Trigonal HfZr3Ti3Al from first principles

HfZr3Ti3Al was built from HfZr6In (P-6m2) by making a 2 + 2 superlattice of Zr and Ti (0001) planes, then replacing In by Ga, then replacing Ga by Al.

r2SCAN: meta-GGA DFT (VASP), gave the structure
PBEsol: plane-wave DFT (VASP), relaxed for itself
PET-OMAD-S: machine-learned potential, relaxed for itself
OFR2: meta-GGA DFT (VASP), at the r2SCAN geometry

Computing times, on virtual CPUs of a shared Intel Xeon server
Method | k-points | One run
r2SCAN (VASP) | 6×6×3 | not given
r2SCAN (GPAW) | 6×6×3 | 36 min on 8 CPUs
PBEsol (VASP) | 6×6×3 | not given
OFR2 (VASP) | 6×6×3 | not given
PET-OMAD-S | n/a | under 1 s on 1 CPU
One run is the wall time to compute the 16-atom cell from scratch, at fixed geometry with those k-points, plus any analysis of its bands, orbitals and charges, which differs between methods.

OFR2 is an orbital-free form of r2SCAN, made for metals, which takes the density's Laplacian in place of the kinetic energy density. The density of states is a broadened average over interpolated bands, and can be 20% or more from the value at the Fermi level itself.

Method | Formation energy (eV/atom) | Volume per atom (Å³) | Bulk modulus (GPa) | Density of states within 0.4 eV of E_F (states/eV per atom)
r2SCAN | −0.056 | 20.00 | n/a | 0.95
PBEsol | −0.058 | 19.31 | n/a | 1.06
PET-OMAD-S | −0.070 | 19.28 | 99 | n/a
OFR2 | n/a | n/a | n/a | 1.04

It has no band gap in r2SCAN, and the states at the Fermi level are mainly Ti d and Zr d.

At 0 K, PET-OMAD-S finds no imaginary vibration in a supercell of 64 atoms.

The crystal is trigonal (P3m1). Its primitive cell in fractional coordinates:
a, b, c = 6.144, 6.144, 9.788 Å; α, β, γ = 90°, 90°, 120°
Ti 0.4957 0.9914 0.0085
Ti 0.4957 0.5043 0.0085
Ti 0.0086 0.5043 0.0085
Ti 0.8334 0.6667 0.2416
Ti 0.8334 0.1666 0.2416
Ti 0.3333 0.1666 0.2416
Zr 0.4966 0.9932 0.4924
Zr 0.4966 0.5034 0.4924
Zr 0.0068 0.5034 0.4924
Zr 0.8345 0.669 0.7582
Zr 0.8345 0.1655 0.7582
Zr 0.331 0.1655 0.7582
Al 0.3333 0.6667 0.2394
Al 0.3333 0.6667 0.7617
Hf 0 0 0.01
Hf 0 0 0.4869